Relaxed structures: MoNi4

Biaxial strain was applied to MoNi4 in the (110) plane. Positive strain is tensile. The atoms and the rest of the lattice relaxed, so that the only stress is the imposed one.

MoNi4 (I4/m), relaxed in r2SCAN (VASP):
{"group": "I4/m", "cell": {"a": 5.675, "c": 3.522}, "sites": [["Mo", "2a", 0, 0, 0], ["Ni", "8h", 0.0991, 0.6986, 0.5]]}

MoNi4 (I4/m), -2% biaxial strain in the (110) plane, relaxed in r2SCAN (VASP):
{"group": "C2/m", "cell": {"a": 7.866, "b": 3.452, "c": 5.632, "beta": 133.29}, "sites": [["Mo", "2a", 0, 0, 0], ["Ni", "4i", 0.0993, 0.5, 0.7969], ["Ni", "4i", 0.1985, 0, 0.5994]]}

MoNi4 (I4/m), -2% biaxial strain in the (110) plane, relaxed in PBEsol (VASP):
{"group": "C2/m", "cell": {"a": 7.833, "b": 3.44, "c": 5.61, "beta": 133.33}, "sites": [["Mo", "2a", 0, 0, 0], ["Ni", "4i", 0.0995, 0.5, 0.7973], ["Ni", "4i", 0.1987, 0, 0.5992]]}

MoNi4 (I4/m), -1% biaxial strain in the (110) plane, relaxed in r2SCAN (VASP):
{"group": "C2/m", "cell": {"a": 7.946, "b": 3.487, "c": 5.651, "beta": 134.13}, "sites": [["Mo", "2a", 0, 0, 0], ["Ni", "4i", 0.0992, 0.5, 0.7973], ["Ni", "4i", 0.1986, 0, 0.5995]]}

MoNi4 (I4/m), -1% biaxial strain in the (110) plane, relaxed in PBEsol (VASP):
{"group": "C2/m", "cell": {"a": 7.913, "b": 3.475, "c": 5.628, "beta": 134.15}, "sites": [["Mo", "2a", 0, 0, 0], ["Ni", "4i", 0.0995, 0.5, 0.7978], ["Ni", "4i", 0.1988, 0, 0.5994]]}

MoNi4 (I4/m), +1% biaxial strain in the (110) plane, relaxed in r2SCAN (VASP):
{"group": "C2/m", "cell": {"a": 7.942, "b": 3.557, "c": 5.643, "beta": 134.09}, "sites": [["Mo", "2a", 0, 0, 0], ["Ni", "4i", 0.0993, 0.5, 0.7978], ["Ni", "4i", 0.1991, 0, 0.6]]}

MoNi4 (I4/m), +1% biaxial strain in the (110) plane, relaxed in PBEsol (VASP):
{"group": "C2/m", "cell": {"a": 7.912, "b": 3.546, "c": 5.622, "beta": 134.11}, "sites": [["Mo", "2a", 0, 0, 0], ["Ni", "4i", 0.0995, 0.5, 0.7982], ["Ni", "4i", 0.1993, 0, 0.6]]}

MoNi4 (I4/m), +2% biaxial strain in the (110) plane, relaxed in r2SCAN (VASP):
{"group": "C2/m", "cell": {"a": 7.857, "b": 3.593, "c": 5.605, "beta": 133.11}, "sites": [["Mo", "2a", 0, 0, 0], ["Ni", "4i", 0.0995, 0.5, 0.7978], ["Ni", "4i", 0.1996, 0, 0.6006]]}

MoNi4 (I4/m), +2% biaxial strain in the (110) plane, relaxed in PBEsol (VASP):
{"group": "C2/m", "cell": {"a": 7.83, "b": 3.581, "c": 5.586, "beta": 133.14}, "sites": [["Mo", "2a", 0, 0, 0], ["Ni", "4i", 0.0996, 0.5, 0.7982], ["Ni", "4i", 0.1999, 0, 0.6006]]}

MoNi4 (I4/m), +2% biaxial strain in the (110) plane, other dimensions held, relaxed in r2SCAN (VASP):
{"group": "C2/m", "cell": {"a": 8.026, "b": 3.593, "c": 5.732, "beta": 134.43}, "sites": [["Mo", "2a", 0, 0, 0], ["Ni", "4i", 0.0996, 0.5, 0.7993], ["Ni", "4i", 0.1993, 0, 0.5999]]}

MoNi4 (I4/m), +2% biaxial strain in the (110) plane, other dimensions held, relaxed in PBEsol (VASP):
{"group": "C2/m", "cell": {"a": 7.993, "b": 3.581, "c": 5.709, "beta": 134.43}, "sites": [["Mo", "2a", 0, 0, 0], ["Ni", "4i", 0.0998, 0.5, 0.7997], ["Ni", "4i", 0.1996, 0, 0.5998]]}
